Trigonal TaRe2S2Se4 from first principles

This crystal was built from TaMo2S2Se4 (P3m1) by replacing Mo by Re.

VASP relaxed the cell in r2SCAN+D3(BJ), with PBE PAW potentials (S, Se, Ta_pv, Re), a 450 eV cutoff, Gaussian smearing of 0.1 eV. A copy was also relaxed with rev-vdW-DF2 (VASP).

Computing times, on virtual CPUs of a shared Intel Xeon server
Method | k-points | One run
r2SCAN+D3(BJ) (VASP) | 11×11×2 | not given
r2SCAN+D3(BJ) (GPAW) | 11×11×2 | 4.8 min on 4 CPUs
rev-vdW-DF2 (VASP) | 11×11×2 | not given
r2SCAN-L (VASP) | 11×11×2 | not given
r2SCAN+rVV10 (VASP) | 11×11×2 | not given
One run is the wall time to compute the 9-atom cell from scratch, at fixed geometry with those k-points, plus any analysis of its bands, orbitals and charges, which differs between methods.

A machine-learned potential finds that this structure, once disturbed, distorts and gains at least 61 meV per atom. The formation energy's elemental references include the S8 molecule. The density of states is a broadened average over interpolated bands, and can be 20% or more from the value at the Fermi level itself.

The crystal is trigonal (P3m1). Its primitive cell in fractional coordinates:
a, b, c = 3.361, 3.361, 18.946 Å; α, β, γ = 90°, 90°, 120°
S 0.3333 0.6667 0.079
S 0.3333 0.6667 0.9168
Se 0 0 0.5948
Se 0 0 0.7619
Se 0.3333 0.6667 0.2644
Se 0.3333 0.6667 0.4313
Re 0 0 0.3477
Re 0.3333 0.6667 0.6782
Ta 0 0 0.9982

Method | Formation energy (eV/atom) | Volume per atom (Å³) | Density of states at E_F (states/eV per atom)
r2SCAN+D3(BJ) | −0.520 | 20.59 | 0.83
rev-vdW-DF2 | −0.466 | 20.14 | 0.85

It has no band gap in r2SCAN+D3(BJ), and the states at the Fermi level are mainly Re d.